Relaxed structures: HfTi2NiSi4

Biaxial strain was applied to HfTi2NiSi4 in the (010) plane. Positive strain is tensile. Indices refer to the conventional cell of the ordered crystal (Pm). The atoms and the rest of the lattice relaxed, so that the only stress is the imposed one.

HfTi2NiSi4 (Pm), relaxed in PBEsol (VASP):
{"group": "Pm", "cell": {"a": 5.05, "b": 3.682, "c": 6.239, "beta": 97.56}, "sites": [["Hf", "1a", 0.6217, 0, 0.6958], ["Ni", "1a", 0.9363, 0, 0.1338], ["Si", "1a", 0.1089, 0, 0.5322], ["Si", "1a", 0.3781, 0, 0.0621], ["Si", "1b", 0.685, 0.5, 0.011], ["Si", "1b", 0.8158, 0.5, 0.4165], ["Ti", "1b", 0.1413, 0.5, 0.8248], ["Ti", "1b", 0.3129, 0.5, 0.3237]]}

HfTi2NiSi4 (Pm), -1% biaxial strain in the (010) plane, relaxed in PBEsol (VASP):
{"group": "Pm", "cell": {"a": 5.0, "b": 3.718, "c": 6.177, "beta": 97.56}, "sites": [["Hf", "1a", 0.6228, 0, 0.6954], ["Ni", "1a", 0.9337, 0, 0.1341], ["Si", "1a", 0.1085, 0, 0.5318], ["Si", "1a", 0.3804, 0, 0.0628], ["Si", "1b", 0.6859, 0.5, 0.0102], ["Si", "1b", 0.8153, 0.5, 0.4183], ["Ti", "1b", 0.1433, 0.5, 0.8248], ["Ti", "1b", 0.3103, 0.5, 0.3225]]}

HfTi2NiSi4 (Pm), -2% biaxial strain in the (010) plane, relaxed in PBEsol (VASP):
{"group": "Pm", "cell": {"a": 4.949, "b": 3.756, "c": 6.115, "beta": 97.56}, "sites": [["Hf", "1a", 0.6234, 0, 0.6949], ["Ni", "1a", 0.9317, 0, 0.1338], ["Si", "1a", 0.1078, 0, 0.5311], ["Si", "1a", 0.3829, 0, 0.0638], ["Si", "1b", 0.6871, 0.5, 0.0098], ["Si", "1b", 0.8141, 0.5, 0.4205], ["Ti", "1b", 0.1455, 0.5, 0.8247], ["Ti", "1b", 0.3073, 0.5, 0.3214]]}

HfTi2NiSi4 (Pm), -3% biaxial strain in the (010) plane, relaxed in PBEsol (VASP):
{"group": "Pm", "cell": {"a": 4.899, "b": 3.797, "c": 6.052, "beta": 97.56}, "sites": [["Hf", "1a", 0.6235, 0, 0.6944], ["Ni", "1a", 0.9311, 0, 0.1323], ["Si", "1a", 0.1064, 0, 0.5301], ["Si", "1a", 0.386, 0, 0.0651], ["Si", "1b", 0.6888, 0.5, 0.0098], ["Si", "1b", 0.8123, 0.5, 0.4236], ["Ti", "1b", 0.148, 0.5, 0.8244], ["Ti", "1b", 0.3039, 0.5, 0.3204]]}

HfTi2NiSi4 (Pm), -3% biaxial strain in the (010) plane, other dimensions held, relaxed in PBEsol (VASP):
{"group": "Pm", "cell": {"a": 4.899, "b": 3.682, "c": 6.052, "beta": 97.56}, "sites": [["Hf", "1a", 0.6238, 0, 0.6933], ["Ni", "1a", 0.9311, 0, 0.1363], ["Si", "1a", 0.1092, 0, 0.5324], ["Si", "1a", 0.383, 0, 0.0642], ["Si", "1b", 0.6845, 0.5, 0.0083], ["Si", "1b", 0.8153, 0.5, 0.4177], ["Ti", "1b", 0.1435, 0.5, 0.8252], ["Ti", "1b", 0.3095, 0.5, 0.3226]]}
